Relaxed structures: ZrS

Biaxial strain was applied to ZrS in the (001) plane. Positive strain is tensile. The atoms and the rest of the lattice relaxed, so that the only stress is the imposed one.

ZrS (P4/nmm), relaxed in LDA (VASP):
{"group": "P4/nmm", "origin": 2, "cell": {"a": 3.56, "c": 5.372}, "sites": [["S", "2c", 0.25, 0.25, 0.2973], ["Zr", "2c", 0.25, 0.25, 0.8078]]}

ZrS (P4/nmm), -0.75% biaxial strain in the (001) plane, relaxed in LDA (VASP):
{"group": "P4/nmm", "origin": 2, "cell": {"a": 3.533, "c": 5.397}, "sites": [["S", "2c", 0.25, 0.25, 0.2996], ["Zr", "2c", 0.25, 0.25, 0.8096]]}

ZrS (P4/nmm), -1.5% biaxial strain in the (001) plane, relaxed in LDA (VASP):
{"group": "P4/nmm", "origin": 2, "cell": {"a": 3.506, "c": 5.426}, "sites": [["S", "2c", 0.25, 0.25, 0.3024], ["Zr", "2c", 0.25, 0.25, 0.8114]]}

ZrS (P4/nmm), -2.25% biaxial strain in the (001) plane, relaxed in LDA (VASP) (doubtful):
{"group": "P4/nmm", "origin": 2, "cell": {"a": 3.48, "c": 5.513}, "sites": [["S", "2c", 0.25, 0.25, 0.3102], ["Zr", "2c", 0.25, 0.25, 0.8147]]}

ZrS (P4/nmm), -2.25% biaxial strain in the (001) plane, other dimensions held, relaxed in LDA (VASP):
{"group": "P4/nmm", "origin": 2, "cell": {"a": 3.48, "c": 5.372}, "sites": [["S", "2c", 0.25, 0.25, 0.3046], ["Zr", "2c", 0.25, 0.25, 0.8112]]}
